Relaxed structures: Au4CuAgSn6

A uniaxial stress strained Au4CuAgSn6 along [0001]. Positive strain is tensile. The atoms and the rest of the lattice relaxed, so that the only stress is the imposed one.

Au4CuAgSn6 (P3m1), relaxed in PBEsol (VASP):
{"group": "P3m1", "cell": {"a": 4.298, "c": 16.318}, "sites": [["Ag", "1a", 0, 0, 0.0747], ["Au", "1a", 0, 0, 0.245], ["Au", "1a", 0, 0, 0.4165], ["Au", "1a", 0, 0, 0.5875], ["Au", "1a", 0, 0, 0.7588], ["Cu", "1a", 0, 0, 0.9168], ["Sn", "1b", "1/3", "2/3", 0.331], ["Sn", "1b", "1/3", "2/3", 0.6722], ["Sn", "1b", "1/3", "2/3", 0.9876], ["Sn", "1c", "2/3", "1/3", 0.1634], ["Sn", "1c", "2/3", "1/3", 0.5022], ["Sn", "1c", "2/3", "1/3", 0.8442]]}

Au4CuAgSn6 (P3m1), +0.5% uniaxial strain along [0001], relaxed in PBEsol (VASP):
{"group": "P3m1", "cell": {"a": 4.292, "c": 16.4}, "sites": [["Ag", "1a", 0, 0, 0.0747], ["Au", "1a", 0, 0, 0.245], ["Au", "1a", 0, 0, 0.4166], ["Au", "1a", 0, 0, 0.5876], ["Au", "1a", 0, 0, 0.7589], ["Cu", "1a", 0, 0, 0.9167], ["Sn", "1b", "1/3", "2/3", 0.3311], ["Sn", "1b", "1/3", "2/3", 0.6722], ["Sn", "1b", "1/3", "2/3", 0.9873], ["Sn", "1c", "2/3", "1/3", 0.1635], ["Sn", "1c", "2/3", "1/3", 0.5022], ["Sn", "1c", "2/3", "1/3", 0.8442]]}

Au4CuAgSn6 (P3m1), +1% uniaxial strain along [0001], relaxed in PBEsol (VASP):
{"group": "P3m1", "cell": {"a": 4.286, "c": 16.481}, "sites": [["Ag", "1a", 0, 0, 0.0746], ["Au", "1a", 0, 0, 0.245], ["Au", "1a", 0, 0, 0.4166], ["Au", "1a", 0, 0, 0.5876], ["Au", "1a", 0, 0, 0.7589], ["Cu", "1a", 0, 0, 0.9166], ["Sn", "1b", "1/3", "2/3", 0.3311], ["Sn", "1b", "1/3", "2/3", 0.6723], ["Sn", "1b", "1/3", "2/3", 0.9871], ["Sn", "1c", "2/3", "1/3", 0.1636], ["Sn", "1c", "2/3", "1/3", 0.5023], ["Sn", "1c", "2/3", "1/3", 0.8442]]}

Au4CuAgSn6 (P3m1), +1.5% uniaxial strain along [0001], relaxed in PBEsol (VASP):
{"group": "P3m1", "cell": {"a": 4.28, "c": 16.563}, "sites": [["Ag", "1a", 0, 0, 0.0745], ["Au", "1a", 0, 0, 0.245], ["Au", "1a", 0, 0, 0.4166], ["Au", "1a", 0, 0, 0.5877], ["Au", "1a", 0, 0, 0.759], ["Cu", "1a", 0, 0, 0.9166], ["Sn", "1b", "1/3", "2/3", 0.3311], ["Sn", "1b", "1/3", "2/3", 0.6724], ["Sn", "1b", "1/3", "2/3", 0.9868], ["Sn", "1c", "2/3", "1/3", 0.1637], ["Sn", "1c", "2/3", "1/3", 0.5024], ["Sn", "1c", "2/3", "1/3", 0.8442]]}

Au4CuAgSn6 (P3m1), +1.5% uniaxial strain along [0001], other dimensions held, relaxed in PBEsol (VASP):
{"group": "P3m1", "cell": {"a": 4.298, "c": 16.563}, "sites": [["Ag", "1a", 0, 0, 0.0745], ["Au", "1a", 0, 0, 0.2451], ["Au", "1a", 0, 0, 0.4166], ["Au", "1a", 0, 0, 0.5876], ["Au", "1a", 0, 0, 0.7589], ["Cu", "1a", 0, 0, 0.9165], ["Sn", "1b", "1/3", "2/3", 0.3312], ["Sn", "1b", "1/3", "2/3", 0.6723], ["Sn", "1b", "1/3", "2/3", 0.9868], ["Sn", "1c", "2/3", "1/3", 0.1639], ["Sn", "1c", "2/3", "1/3", 0.5023], ["Sn", "1c", "2/3", "1/3", 0.8441]]}
